Relaxed structures: Cu4TiS4

Biaxial strain was applied to Cu4TiS4 in the (001) plane. Positive strain is tensile. Indices refer to the conventional cell of the ordered crystal (I-42m). The atoms and the rest of the lattice relaxed, so that the only stress is the imposed one.

Cu4TiS4 (I-42m), relaxed in PBEsol (VASP):
{"group": "I-42m", "cell": {"a": 5.357, "c": 10.471}, "sites": [["Cu", "4c", 0, 0.5, 0], ["Cu", "4e", 0, 0, 0.2574], ["S", "8i", 0.2459, 0.2459, 0.8741], ["Ti", "2a", 0, 0, 0]]}

Cu4TiS4 (I-42m), -1.5% biaxial strain in the (001) plane, relaxed in PBEsol (VASP):
{"group": "I-42m", "cell": {"a": 5.277, "c": 10.648}, "sites": [["Cu", "4c", 0, 0.5, 0], ["Cu", "4e", 0, 0, 0.2543], ["S", "8i", 0.2478, 0.2478, 0.8744], ["Ti", "2a", 0, 0, 0]]}

Cu4TiS4 (I-42m), -3% biaxial strain in the (001) plane, relaxed in PBEsol (VASP):
{"group": "I-42m", "cell": {"a": 5.197, "c": 10.823}, "sites": [["Cu", "4c", 0, 0.5, 0], ["Cu", "4e", 0, 0, 0.2515], ["S", "8i", 0.2498, 0.2498, 0.8747], ["Ti", "2a", 0, 0, 0]]}

Cu4TiS4 (I-42m), -4.5% biaxial strain in the (001) plane, relaxed in PBEsol (VASP):
{"group": "I-42m", "cell": {"a": 5.116, "c": 11.001}, "sites": [["Cu", "4c", 0, 0.5, 0], ["Cu", "4e", 0, 0, 0.2489], ["S", "8i", 0.2482, 0.2482, 0.3749], ["Ti", "2a", 0, 0, 0]]}

Cu4TiS4 (I-42m), -4.5% biaxial strain in the (001) plane, other dimensions held, relaxed in PBEsol (VASP):
{"group": "I-42m", "cell": {"a": 5.116, "c": 10.472}, "sites": [["Cu", "4c", 0, 0.5, 0], ["Cu", "4e", 0, 0, 0.253], ["S", "8i", 0.2485, 0.2485, 0.3732], ["Ti", "2a", 0, 0, 0]]}
